Relaxed structures: GaAlO3

A uniaxial stress strained GaAlO3 along [010]. Positive strain is tensile. Indices refer to the conventional cell of the ordered crystal (Cm). The atoms and the rest of the lattice relaxed, so that the only stress is the imposed one.

GaAlO3 (Cm), -1% uniaxial strain along [010], relaxed in PBE (VASP):
{"group": "Cm", "cell": {"a": 12.281, "b": 2.981, "c": 5.771, "beta": 103.66}, "sites": [["Al", "2a", 0.0924, 0, 0.7968], ["Al", "2a", 0.1581, 0.5, 0.3143], ["Ga", "2a", 0.3424, 0, 0.6823], ["Ga", "2a", 0.412, 0.5, 0.2063], ["O", "2a", 0.0016, 0.5, 0.2621], ["O", "2a", 0.0097, 0.5, 0.7479], ["O", "2a", 0.1589, 0, 0.1082], ["O", "2a", 0.1694, 0, 0.5616], ["O", "2a", 0.3216, 0.5, 0.4285], ["O", "2a", 0.3338, 0.5, 0.8919]]}

GaAlO3 (Cm), +1% uniaxial strain along [010], relaxed in PBE (VASP):
{"group": "Cm", "cell": {"a": 12.163, "b": 3.042, "c": 5.774, "beta": 103.85}, "sites": [["Al", "2a", 0.0919, 0, 0.797], ["Al", "2a", 0.1581, 0.5, 0.3131], ["Ga", "2a", 0.3421, 0, 0.6831], ["Ga", "2a", 0.4125, 0.5, 0.2063], ["O", "2a", 0.0006, 0.5, 0.2615], ["O", "2a", 0.0107, 0.5, 0.7484], ["O", "2a", 0.1583, 0, 0.1092], ["O", "2a", 0.1693, 0, 0.562], ["O", "2a", 0.3217, 0.5, 0.4289], ["O", "2a", 0.3347, 0.5, 0.8904]]}

GaAlO3 (Cm), +2% uniaxial strain along [010], relaxed in PBE (VASP):
{"group": "Cm", "cell": {"a": 12.103, "b": 3.072, "c": 5.777, "beta": 103.94}, "sites": [["Al", "2a", 0.0917, 0, 0.7971], ["Al", "2a", 0.1581, 0.5, 0.3125], ["Ga", "2a", 0.342, 0, 0.6835], ["Ga", "2a", 0.4127, 0.5, 0.2062], ["O", "2a", 0.0001, 0.5, 0.2613], ["O", "2a", 0.0111, 0.5, 0.7487], ["O", "2a", 0.158, 0, 0.1097], ["O", "2a", 0.1693, 0, 0.5622], ["O", "2a", 0.3218, 0.5, 0.429], ["O", "2a", 0.3352, 0.5, 0.8897]]}

GaAlO3 (Cm), +2% uniaxial strain along [010], other dimensions held, relaxed in PBE (VASP):
{"group": "Cm", "cell": {"a": 12.222, "b": 3.072, "c": 5.772, "beta": 103.75}, "sites": [["Al", "2a", 0.0907, 0, 0.7964], ["Al", "2a", 0.158, 0.5, 0.3126], ["Ga", "2a", 0.3419, 0, 0.6832], ["Ga", "2a", 0.4135, 0.5, 0.2071], ["O", "2a", 0.0006, 0.5, 0.2623], ["O", "2a", 0.0107, 0.5, 0.7478], ["O", "2a", 0.1569, 0, 0.109], ["O", "2a", 0.1697, 0, 0.5635], ["O", "2a", 0.3212, 0.5, 0.4276], ["O", "2a", 0.3366, 0.5, 0.8903]]}
